Relaxed structures: SiC

Biaxial strain was applied to SiC in the (0001) plane. Positive strain is tensile. The atoms and the rest of the lattice relaxed, so that the only stress is the imposed one.

SiC (P63mc), -3% biaxial strain in the (0001) plane, relaxed in PBEsol (VASP):
{"group": "P6_3mc", "cell": {"a": 2.987, "c": 10.149}, "sites": [["C", "2a", 0, 0, 0.0015], ["C", "2b", "1/3", "2/3", 0.251], ["Si", "2a", 0, 0, 0.1867], ["Si", "2b", "1/3", "2/3", 0.4368]]}

SiC (P63mc), -4.5% biaxial strain in the (0001) plane, relaxed in PBEsol (VASP):
{"group": "P6_3mc", "cell": {"a": 2.941, "c": 10.187}, "sites": [["C", "2a", 0, 0, 0.0021], ["C", "2b", "1/3", "2/3", 0.2517], ["Si", "2a", 0, 0, 0.186], ["Si", "2b", "1/3", "2/3", 0.4361]]}

SiC (P63mc), -4.5% biaxial strain in the (0001) plane, other dimensions held, relaxed in PBEsol (VASP):
{"group": "P6_3mc", "cell": {"a": 2.941, "c": 10.081}, "sites": [["C", "2a", 0, 0, 0.0019], ["C", "2b", "1/3", "2/3", 0.2515], ["Si", "2a", 0, 0, 0.1863], ["Si", "2b", "1/3", "2/3", 0.4363]]}
